Crystal record: ScAl2B3N6 (P-6m2)

This crystal was modelled from GaAl2B3N6 (P-6m2; itself made from BN by substitution) by replacing Ga by Sc.

r2SCAN+D3(BJ): meta-GGA DFT (our DFT code), gave the structure
rVV10: plane-wave DFT (our DFT code), relaxed for itself

Computing times, on virtual CPUs of a shared Intel Xeon (Granite Rapids) server
Method | k-points | One run
r2SCAN+D3(BJ) (our DFT code) | 13×13×2 | 82 s on 1 CPU
r2SCAN+D3(BJ) (VASP) | 13×13×2 | not given
rVV10 (our DFT code) | 13×13×2 | 84 s on 1 CPU
r2SCAN (our DFT code) | 13×13×2 | 46 s on 1 CPU
One run is the wall time to compute the 12-atom cell from scratch, at fixed geometry with those k-points, plus any analysis of its bands, orbitals and charges, which differs between methods.

A machine-learned potential finds that this structure, once disturbed, distorts and gains at least 872 meV per atom. The density of states is a broadened average over interpolated bands, and can be 20% or more from the value at the Fermi level itself.

The crystal is hexagonal (P-6m2). Its primitive cell in JSON:
{"lattice_angstrom": [[2.9505, 0.0, 0.0], [-1.4753, 2.5552, 0.0], [0.0, 0.0, 20.0781]], "species": ["B", "B", "B", "N", "N", "N", "N", "N", "N", "Al", "Al", "Sc"], "fractional": [[0.0, 0.0, 0.843], [0.0, 0.0, 0.157], [0.0, 0.0, 0.0], [0.6667, 0.3333, 0.6716], [0.3333, 0.6667, 0.8417], [0.6667, 0.3333, 0.0], [0.3333, 0.6667, 0.1583], [0.6667, 0.3333, 0.3284], [0.3333, 0.6667, 0.5], [0.0, 0.0, 0.6781], [0.0, 0.0, 0.3219], [0.0, 0.0, 0.5]]}

Method | Formation energy (eV/atom) | Volume per atom (Å³) | Density of states within 0.4 eV of E_F (states/eV per atom)
r2SCAN+D3(BJ) | −0.175 | 12.61 | 0.11
rVV10 | −0.156 | 13.03 | 0.13

It has no band gap in r2SCAN+D3(BJ). The hybrid HSE06 in the program VASP has no result, as it failed a test of convergence.